Relaxed structures: Hg2PBr

Films of Hg2PBr with (11-20) faces were cut to different thicknesses. Each has the bulk's composition, and bare surfaces. Indices refer to the conventional cell of the ordered crystal (R3m). The in-plane lattice was held at the bulk's, and all atoms relaxed.

Hg2PBr (R3m), relaxed in PBEsol (GPAW):
{"group": "R3m", "cell": {"a": 4.312, "c": 21.916}, "sites": [["Br", "3a", 0, 0, 0.6213], ["Hg", "3a", 0, 0, 0.0215], ["Hg", "3a", 0, 0, 0.4746], ["P", "3a", 0, 0, 0.1325]]}

The (11-20) surface of Hg2PBr (R3m), 4.3 Å film, relaxed in PBEsol (GPAW):
8
Lattice="7.7176 -0.0067 0 -2.4027 7.071 0 0 0 15.1498" pbc="T T F"
P 3.819 2.553 6.034
Hg 6.004 3.224 6.823
Br -0.798 5.906 6.995
Hg 4.135 0.675 7.559
Hg 2.934 4.211 7.591
Br 0.404 2.371 8.155
Hg 4.802 6.76 8.327
P 2.618 6.089 9.116

The (11-20) surface of Hg2PBr (R3m), 6.4 Å film, relaxed in PBEsol (GPAW):
12
Lattice="7.7176 -0.0067 0 -2.4027 7.071 0 0 0 17.2995" pbc="T T F"
P 3.566 2.51 6.202
Hg 5.458 3.937 6.45
Br -0.746 5.984 6.613
Hg 4.559 0.464 7.069
Br 0.173 2.524 8.65
Hg 3.139 3.026 8.65
P 2.971 5.822 8.65
Hg 5.121 6.984 8.65
Hg 4.559 0.464 10.23
Br -0.746 5.984 10.686
Hg 5.458 3.937 10.85
P 3.566 2.51 11.097

The (11-20) surface of Hg2PBr (R3m), 8.6 Å film, relaxed in PBEsol (GPAW):
16
Lattice="7.7176 -0.0067 0 -2.4027 7.071 0 0 0 19.4493" pbc="T T F"
P 3.575 2.588 6.08
Hg 5.44 4.037 6.323
Br -0.797 6.049 6.749
Hg 4.475 0.645 7.198
Hg 3.186 3.37 8.486
Br 0.294 2.404 8.638
P 2.723 5.963 8.731
Hg 5.021 6.733 8.913
Hg 6.222 3.198 10.536
P 3.925 2.428 10.718
Br -0.907 5.939 10.811
Hg 1.984 6.906 10.963
Hg 3.274 4.18 12.252
Br 0.404 2.514 12.7
Hg 6.642 0.501 13.127
P 2.373 6.124 13.369
